Relaxed structures: MoN2

In MoN2, every N atom was replaced by P or As. Each began in the structure of MoN2, and the atoms and the lattice relaxed within its symmetry.

MoN2 (Fd-3m), relaxed in r2SCAN (our DFT code):
{"group": "Fd-3m", "origin": 2, "cell": {"a": 8.474}, "sites": [["Mo", "8a", 0.125, 0.125, 0.125], ["N", "16c", 0, 0, 0]]}

MoN2 (Fd-3m), relaxed in BLYP (Quantum ESPRESSO):
{"group": "Fd-3m", "origin": 2, "cell": {"a": 8.591}, "sites": [["Mo", "8b", 0.125, 0.125, 0.625], ["N", "16d", 0, 0, 0.5]]}

MoN2 (Fd-3m), relaxed in mBEEF (VASP):
{"group": "Fd-3m", "origin": 2, "cell": {"a": 8.447}, "sites": [["Mo", "8b", 0.125, 0.125, 0.625], ["N", "16d", 0, 0, 0.5]]}

MoN2 (Fd-3m), relaxed in rSCAN (GPAW):
{"group": "Fd-3m", "origin": 2, "cell": {"a": 8.439}, "sites": [["Mo", "8b", 0.125, 0.125, 0.625], ["N", "16d", 0, 0, 0.5]]}

MoN2 (Fd-3m), relaxed in rev-vdW-DF2 (CP2K):
{"group": "Fd-3m", "origin": 2, "cell": {"a": 8.548}, "sites": [["Mo", "8b", 0.125, 0.125, 0.625], ["N", "16d", 0, 0, 0.5]]}

MoP2 (Fd-3m), relaxed in PBEsol (our DFT code):
{"group": "Fd-3m", "origin": 2, "cell": {"a": 10.324}, "sites": [["Mo", "8b", 0.125, 0.125, 0.625], ["P", "16d", 0, 0, 0.5]]}

MoP2 (Fd-3m), relaxed in BLYP (Quantum ESPRESSO):
{"group": "Fd-3m", "origin": 2, "cell": {"a": 10.524}, "sites": [["Mo", "8a", 0.125, 0.125, 0.125], ["P", "16c", 0, 0, 0]]}

MoP2 (Fd-3m), relaxed in mBEEF (VASP):
{"group": "Fd-3m", "origin": 2, "cell": {"a": 10.341}, "sites": [["Mo", "8a", 0.125, 0.125, 0.125], ["P", "16c", 0, 0, 0]]}

MoP2 (Fd-3m), relaxed in HSE06 (our DFT code):
{"group": "Fd-3m", "origin": 2, "cell": {"a": 10.31}, "sites": [["Mo", "8a", 0.125, 0.125, 0.125], ["P", "16c", 0, 0, 0]]}

MoP2 (Fd-3m), relaxed in rev-vdW-DF2 (CP2K):
{"group": "Fd-3m", "origin": 2, "cell": {"a": 10.418}, "sites": [["Mo", "8b", 0.125, 0.125, 0.625], ["P", "16d", 0, 0, 0.5]]}

MoAs2 (Fd-3m), relaxed in r2SCAN (our DFT code):
{"group": "Fd-3m", "origin": 2, "cell": {"a": 10.764}, "sites": [["As", "16c", 0, 0, 0], ["Mo", "8a", 0.125, 0.125, 0.125]]}

MoAs2 (Fd-3m), relaxed in PBEsol (our DFT code):
{"group": "Fd-3m", "origin": 2, "cell": {"a": 10.733}, "sites": [["As", "16c", 0, 0, 0], ["Mo", "8a", 0.125, 0.125, 0.125]]}

MoAs2 (Fd-3m), relaxed in HSE06 (our DFT code):
{"group": "Fd-3m", "origin": 2, "cell": {"a": 10.722}, "sites": [["As", "16c", 0, 0, 0], ["Mo", "8a", 0.125, 0.125, 0.125]]}

MoAs2 (Fd-3m), relaxed in rev-vdW-DF2 (CP2K):
{"group": "Fd-3m", "origin": 2, "cell": {"a": 10.886}, "sites": [["As", "16c", 0, 0, 0], ["Mo", "8a", 0.125, 0.125, 0.125]]}
